Relaxed structures: PdNi6

In PdNi6, every Ni atom was replaced by Fe, Co or Pt. Each began in the structure of PdNi6, and the atoms and the lattice relaxed within its symmetry.

PdNi6 (C2/m), spin-polarized, relaxed in PBEsol (Quantum ESPRESSO):
{"group": "C2/m", "cell": {"a": 8.268, "b": 2.527, "c": 7.445, "beta": 95.09}, "sites": [["Ni", "4i", 0.0715, 0.5, 0.298], ["Ni", "4i", 0.1437, 0, 0.5708], ["Ni", "4i", 0.2174, 0.5, 0.8462], ["Pd", "2a", 0, 0, 0]]}

PdCo6 (C2/m), spin-polarized, relaxed in r2SCAN (VASP):
{"group": "C2/m", "cell": {"a": 8.386, "b": 2.546, "c": 7.561, "beta": 95.09}, "sites": [["Co", "4i", 0.0703, 0.5, 0.2987], ["Co", "4i", 0.1443, 0, 0.57], ["Co", "4i", 0.2174, 0.5, 0.8436], ["Pd", "2a", 0, 0, 0]]}

PdCo6 (C2/m), spin-polarized, relaxed in PBEsol (Quantum ESPRESSO):
{"group": "C2/m", "cell": {"a": 8.294, "b": 2.519, "c": 7.465, "beta": 95.02}, "sites": [["Co", "4i", 0.0724, 0.5, 0.2992], ["Co", "4i", 0.1441, 0, 0.5712], ["Co", "4i", 0.218, 0.5, 0.8446], ["Pd", "2a", 0, 0, 0]]}
